Relaxed structures: AuCl3

Biaxial strain was applied to AuCl3 in the (001) plane. Positive strain is tensile. The atoms and the rest of the lattice relaxed, so that the only stress is the imposed one.

AuCl3 (P21/c), -1% biaxial strain in the (001) plane, relaxed in HSE06+D3 (VASP):
{"group": "P2_1/c", "cell": {"a": 6.643, "b": 11.14, "c": 6.705, "beta": 114.57}, "sites": [["Au", "4e", 0.0439, 0.5857, 0.7285], ["Cl", "4e", 0.1767, 0.1583, 0.6209], ["Cl", "4e", 0.2567, 0.505, 0.5575], ["Cl", "4e", 0.3402, 0.6681, 0.9979]]}

AuCl3 (P21/c), -1% biaxial strain in the (001) plane, relaxed in rev-vdW-DF2 (VASP):
{"group": "P2_1/c", "cell": {"a": 6.359, "b": 10.855, "c": 6.508, "beta": 113.69}, "sites": [["Au", "4e", 0.0393, 0.5882, 0.7372], ["Cl", "4e", 0.2024, 0.1593, 0.6079], ["Cl", "4e", 0.2699, 0.5057, 0.5619], ["Cl", "4e", 0.3451, 0.6741, 0.0215]]}

AuCl3 (P21/c), -1% biaxial strain in the (001) plane, relaxed in r2SCAN+D3(BJ) (VASP):
{"group": "P2_1/c", "cell": {"a": 6.409, "b": 10.828, "c": 6.434, "beta": 112.84}, "sites": [["Au", "4e", 0.0363, 0.5879, 0.7364], ["Cl", "4e", 0.2026, 0.1608, 0.6093], ["Cl", "4e", 0.266, 0.504, 0.5623], ["Cl", "4e", 0.335, 0.6712, 0.0201]]}

AuCl3 (P21/c), -0.5% biaxial strain in the (001) plane, relaxed in HSE06+D3 (VASP):
{"group": "P2_1/c", "cell": {"a": 6.677, "b": 11.197, "c": 6.697, "beta": 115.0}, "sites": [["Au", "4e", 0.0473, 0.5859, 0.7292], ["Cl", "4e", 0.1693, 0.1585, 0.6178], ["Cl", "4e", 0.2554, 0.5054, 0.5551], ["Cl", "4e", 0.3456, 0.6686, 0.997]]}

AuCl3 (P21/c), -0.5% biaxial strain in the (001) plane, relaxed in rev-vdW-DF2 (VASP):
{"group": "P2_1/c", "cell": {"a": 6.391, "b": 10.91, "c": 6.473, "beta": 113.79}, "sites": [["Au", "4e", 0.0396, 0.5883, 0.7379], ["Cl", "4e", 0.2005, 0.1593, 0.6064], ["Cl", "4e", 0.2688, 0.5062, 0.5616], ["Cl", "4e", 0.3448, 0.6741, 0.0227]]}

AuCl3 (P21/c), -0.5% biaxial strain in the (001) plane, relaxed in r2SCAN+D3(BJ) (VASP):
{"group": "P2_1/c", "cell": {"a": 6.441, "b": 10.883, "c": 6.4, "beta": 112.94}, "sites": [["Au", "4e", 0.0366, 0.588, 0.737], ["Cl", "4e", 0.2007, 0.1608, 0.6076], ["Cl", "4e", 0.2649, 0.5045, 0.562], ["Cl", "4e", 0.3348, 0.6713, 0.0214]]}

AuCl3 (P21/c), +0.5% biaxial strain in the (001) plane, relaxed in HSE06+D3 (VASP):
{"group": "P2_1/c", "cell": {"a": 6.743, "b": 11.309, "c": 6.616, "beta": 114.93}, "sites": [["Au", "4e", 0.0451, 0.5857, 0.7305], ["Cl", "4e", 0.1706, 0.158, 0.6163], ["Cl", "4e", 0.2531, 0.5058, 0.5566], ["Cl", "4e", 0.3396, 0.6681, 0.0013]]}

AuCl3 (P21/c), +0.5% biaxial strain in the (001) plane, relaxed in rev-vdW-DF2 (VASP):
{"group": "P2_1/c", "cell": {"a": 6.456, "b": 11.02, "c": 6.409, "beta": 114.06}, "sites": [["Au", "4e", 0.0401, 0.5883, 0.7391], ["Cl", "4e", 0.1969, 0.1592, 0.6036], ["Cl", "4e", 0.2665, 0.5073, 0.5609], ["Cl", "4e", 0.3442, 0.6743, 0.0252]]}

AuCl3 (P21/c), +0.5% biaxial strain in the (001) plane, relaxed in r2SCAN+D3(BJ) (VASP):
{"group": "P2_1/c", "cell": {"a": 6.506, "b": 10.993, "c": 6.34, "beta": 113.24}, "sites": [["Au", "4e", 0.0371, 0.588, 0.7384], ["Cl", "4e", 0.197, 0.1605, 0.6047], ["Cl", "4e", 0.2626, 0.5055, 0.5618], ["Cl", "4e", 0.3342, 0.6715, 0.0241]]}

AuCl3 (P21/c), +1% biaxial strain in the (001) plane, relaxed in HSE06+D3 (VASP):
{"group": "P2_1/c", "cell": {"a": 6.777, "b": 11.365, "c": 6.57, "beta": 114.82}, "sites": [["Au", "4e", 0.0429, 0.5857, 0.731], ["Cl", "4e", 0.1736, 0.1579, 0.6169], ["Cl", "4e", 0.2522, 0.5057, 0.5585], ["Cl", "4e", 0.3345, 0.6677, 0.0045]]}

AuCl3 (P21/c), +1% biaxial strain in the (001) plane, relaxed in rev-vdW-DF2 (VASP):
{"group": "P2_1/c", "cell": {"a": 6.488, "b": 11.074, "c": 6.378, "beta": 114.28}, "sites": [["Au", "4e", 0.0408, 0.5884, 0.7399], ["Cl", "4e", 0.1942, 0.1591, 0.6017], ["Cl", "4e", 0.2653, 0.508, 0.5602], ["Cl", "4e", 0.3448, 0.6745, 0.0265]]}

AuCl3 (P21/c), +1% biaxial strain in the (001) plane, other dimensions held, relaxed in HSE06+D3 (VASP):
{"group": "P2_1/c", "cell": {"a": 6.777, "b": 11.365, "c": 6.631, "beta": 114.46}, "sites": [["Au", "4e", 0.0405, 0.5854, 0.7286], ["Cl", "4e", 0.1779, 0.1579, 0.6225], ["Cl", "4e", 0.2522, 0.5049, 0.5599], ["Cl", "4e", 0.3297, 0.667, 0.0005]]}

AuCl3 (P21/c), +1% biaxial strain in the (001) plane, other dimensions held, relaxed in rev-vdW-DF2 (VASP):
{"group": "P2_1/c", "cell": {"a": 6.488, "b": 11.074, "c": 6.454, "beta": 114.16}, "sites": [["Au", "4e", 0.04, 0.588, 0.7376], ["Cl", "4e", 0.1957, 0.1588, 0.6067], ["Cl", "4e", 0.2655, 0.507, 0.5612], ["Cl", "4e", 0.3431, 0.6738, 0.0216]]}

AuCl3 (P21/c), +1% biaxial strain in the (001) plane, other dimensions held, relaxed in r2SCAN+D3(BJ) (VASP):
{"group": "P2_1/c", "cell": {"a": 6.538, "b": 11.047, "c": 6.387, "beta": 113.43}, "sites": [["Au", "4e", 0.0376, 0.5876, 0.737], ["Cl", "4e", 0.1949, 0.16, 0.6074], ["Cl", "4e", 0.2616, 0.5054, 0.5616], ["Cl", "4e", 0.3342, 0.671, 0.0206]]}
